Relaxed structures: AuAg

Films of AuAg with (11-20) faces were cut to different thicknesses. Each has the bulk's composition, and bare surfaces. The in-plane lattice was held at the bulk's, and all atoms relaxed.

The (11-20) surface of AuAg (P-6m2), 4.3 Å film, relaxed in r2SCAN (VASP):
6
Lattice="4.8167 0 0 0 5.0047 0 0 0 15.8561" pbc="T T F"
Ag 2.408 2.589 6.516
Au 0 4.084 6.535
Ag 2.408 0.07 7.928
Au 0 1.598 7.928
Ag 2.408 2.589 9.34
Au 0 4.084 9.321

The (11-20) surface of AuAg (P-6m2), 4.3 Å film, relaxed in PBEsol (VASP):
6
Lattice="4.7552 0 0 0 4.9467 0 0 0 15.8561" pbc="T T F"
Ag 2.378 2.553 6.539
Au 0 4.044 6.551
Ag 2.378 0.064 7.928
Au 0 1.583 7.928
Ag 2.378 2.553 9.318
Au 0 4.044 9.305

The (11-20) surface of AuAg (P-6m2), 5.7 Å film, relaxed in r2SCAN (VASP):
8
Lattice="4.8167 0 0 0 5.0047 0 0 0 17.2841" pbc="T T F"
Ag 2.408 2.583 6.537
Au 0 4.096 6.681
Au 0 1.606 7.693
Ag 2.408 0.056 7.863
Ag 2.408 2.558 9.421
Au 0 4.109 9.591
Au 0 1.594 10.603
Ag 2.408 0.08 10.747

The (11-20) surface of AuAg (P-6m2), 7.1 Å film, relaxed in r2SCAN (VASP):
10
Lattice="4.8167 0 0 0 5.0047 0 0 0 18.7121" pbc="T T F"
Ag 2.408 2.565 6.504
Au 0 4.084 6.58
Ag 2.408 0.039 7.847
Au 0 1.624 7.786
Ag 2.408 2.5 9.356
Au 0 4.231 9.356
Ag 2.408 0.039 10.865
Au 0 1.624 10.926
Au 0 4.084 12.132
Ag 2.408 2.565 12.208

The (11-20) surface of AuAg (P-6m2), 7.1 Å film, relaxed in PBEsol (VASP):
10
Lattice="4.7552 0 0 0 4.9467 0 0 0 18.7121" pbc="T T F"
Ag 2.378 2.534 6.546
Au 0 4.049 6.608
Au 0 1.613 7.841
Ag 2.378 0.035 7.873
Ag 2.378 2.471 9.356
Au 0 4.152 9.356
Ag 2.378 0.035 10.839
Au 0 1.613 10.871
Au 0 4.049 12.104
Ag 2.378 2.534 12.166

The (11-20) surface of AuAg (P-6m2), 8.6 Å film, relaxed in r2SCAN (VASP):
12
Lattice="4.8167 0 0 0 5.0047 0 0 0 20.1402" pbc="T T F"
Ag 2.408 2.553 6.488
Au 0 4.07 6.625
Ag 2.408 0.037 7.818
Au 0 1.596 7.76
Ag 2.408 2.515 9.337
Au 0 4.242 9.439
Au 0 1.739 10.701
Ag 2.408 0.013 10.803
Ag 2.408 2.54 12.323
Au 0 4.098 12.381
Au 0 1.568 13.516
Ag 2.408 0.051 13.653
